Relaxed structures: CaIn2

The amount of Ga in strained CaIn2 was varied, by putting it in place of one In atom in cells of 24 and 6 atoms. In each cell the atoms and the lattice normal to the strained plane relaxed.

CaIn2 (P63/mmc), under -2.4% of biaxial strain in the (0001) plane, relaxed in PBEsol (GPAW):
{"group": "P6_3/mmc", "cell": {"a": 4.742, "c": 7.724}, "sites": [["Ca", "2b", 0, 0, 0.25], ["In", "4f", "1/3", "2/3", 0.5486]]}

CaIn2 (P63/mmc), under -2.4% of biaxial strain in the (0001) plane, relaxed in LDA (ABINIT):
{"group": "P6_3/mmc", "cell": {"a": 4.742, "c": 7.566}, "sites": [["Ca", "2b", 0, 0, 0.25], ["In", "4f", "1/3", "2/3", 0.5488]]}

CaIn2 (P63/mmc), under -2.4% of biaxial strain in the (0001) plane, relaxed in r2SCAN+D3(BJ) (GPAW):
{"group": "P6_3/mmc", "cell": {"a": 4.742, "c": 7.829}, "sites": [["Ca", "2b", 0, 0, 0.25], ["In", "4f", "1/3", "2/3", 0.5496]]}

CaIn2 (P63/mmc), under -2.4% of biaxial strain in the (0001) plane, relaxed in AM05 (SIESTA):
{"group": "P6_3/mmc", "cell": {"a": 4.742, "c": 7.761}, "sites": [["Ca", "2b", 0, 0, 0.25], ["In", "4f", "1/3", "2/3", 0.5492]]}

Ga substituting for In in CaIn2 (P63/mmc), under -2.4% of biaxial strain in the (0001) plane, 6.25% Ga, relaxed in PBEsol (GPAW):
24
Lattice="2.3711 -4.1062 -7.6736 -2.3706 4.1065 -7.6736 9.4832 0 -0.0003" pbc="T T T"
Ca 0.002 0.001 -13.469
Ca 4.741 -0.003 -13.413
In 2.372 1.37 -11.891
In 7.112 1.374 -11.882
In 2.369 -1.356 -11.131
In 7.114 -1.368 -11.14
Ca 4.78 -0.022 -9.559
Ca 9.445 -0.022 -9.568
Ga 7.115 -1.367 -8.1
In 2.369 -1.374 -8.034
In -0.006 2.738 -8.034
In 4.748 2.741 -8.033
In 4.811 -2.697 -7.343
In 9.414 -2.699 -7.335
In 7.111 1.29 -7.335
In 2.373 1.37 -7.302
Ca 0.003 0.002 -5.746
Ca 4.739 0 -5.74
In 2.366 1.366 -4.19
In 7.117 1.365 -4.208
In 2.381 -1.376 -3.458
In 7.103 -1.374 -3.447
Ca 0 0 -1.926
Ca 4.742 0.044 -1.885

Ga substituting for In in CaIn2 (P63/mmc), under -2.4% of biaxial strain in the (0001) plane, 6.25% Ga, relaxed in AM05 (SIESTA):
24
Lattice="2.3711 -4.1062 -7.7057 -2.3705 4.1065 -7.7057 9.4832 0 -0.0003" pbc="T T T"
Ca 0.001 0.001 -13.532
Ca 4.741 -0.005 -13.468
In 2.372 1.369 -11.95
In 7.112 1.376 -11.937
In 2.369 -1.355 -11.171
In 7.114 -1.368 -11.186
Ca 4.782 -0.023 -9.596
Ca 9.444 -0.023 -9.605
In 2.369 -1.376 -8.069
Ga 7.115 -1.367 -8.142
In -0.008 2.739 -8.069
In 4.75 2.743 -8.068
In 4.817 -2.694 -7.372
In 9.408 -2.696 -7.364
In 7.111 1.283 -7.364
In 2.373 1.37 -7.329
Ca 0.005 0.003 -5.77
Ca 4.737 0.002 -5.762
In 2.365 1.365 -4.21
In 7.118 1.365 -4.231
In 2.382 -1.378 -3.465
In 7.101 -1.375 -3.455
Ca 0.001 0 -1.937
Ca 4.742 0.046 -1.89

Ga substituting for In in CaIn2 (P63/mmc), under -2.4% of biaxial strain in the (0001) plane, 25% Ga, relaxed in PBEsol (GPAW):
6
Lattice="-2.3708 4.1064 0 -2.3708 -4.1064 0 0 0 7.5453" pbc="T T T"
In -2.371 1.369 0.282
Ca 0 0 1.879
In -2.371 1.369 3.418
In -2.371 -1.369 4.179
Ca 0 0 5.73
Ga -2.371 -1.369 7.147

Ga substituting for In in CaIn2 (P63/mmc), under -2.4% of biaxial strain in the (0001) plane, 25% Ga, relaxed in LDA (ABINIT):
6
Lattice="-2.3708 4.1064 0 -2.3708 -4.1064 0 0 0 7.3816" pbc="T T T"
In -2.371 1.369 0.277
Ca 0 0 1.838
In -2.371 1.369 3.343
In -2.371 -1.369 4.09
Ca 0 0 5.608
Ga -2.371 -1.369 6.989

Ga substituting for In in CaIn2 (P63/mmc), under -2.4% of biaxial strain in the (0001) plane, 25% Ga, relaxed in r2SCAN+D3(BJ) (GPAW):
6
Lattice="-2.3708 4.1064 0 -2.3708 -4.1064 0 0 0 7.6372" pbc="T T T"
In -2.371 1.369 0.294
Ca 0 0 1.901
In -2.371 1.369 3.451
In -2.371 -1.369 4.24
Ca 0 0 5.805
Ga -2.371 -1.369 7.22

Ga substituting for In in CaIn2 (P63/mmc), under -2.4% of biaxial strain in the (0001) plane, 25% Ga, relaxed in AM05 (SIESTA):
6
Lattice="-2.3708 4.1064 0 -2.3708 -4.1064 0 0 0 7.5676" pbc="T T T"
In -2.371 1.369 0.28
Ca 0 0 1.883
In -2.371 1.369 3.424
In -2.371 -1.369 4.197
Ca 0 0 5.752
Ga -2.371 -1.369 7.167
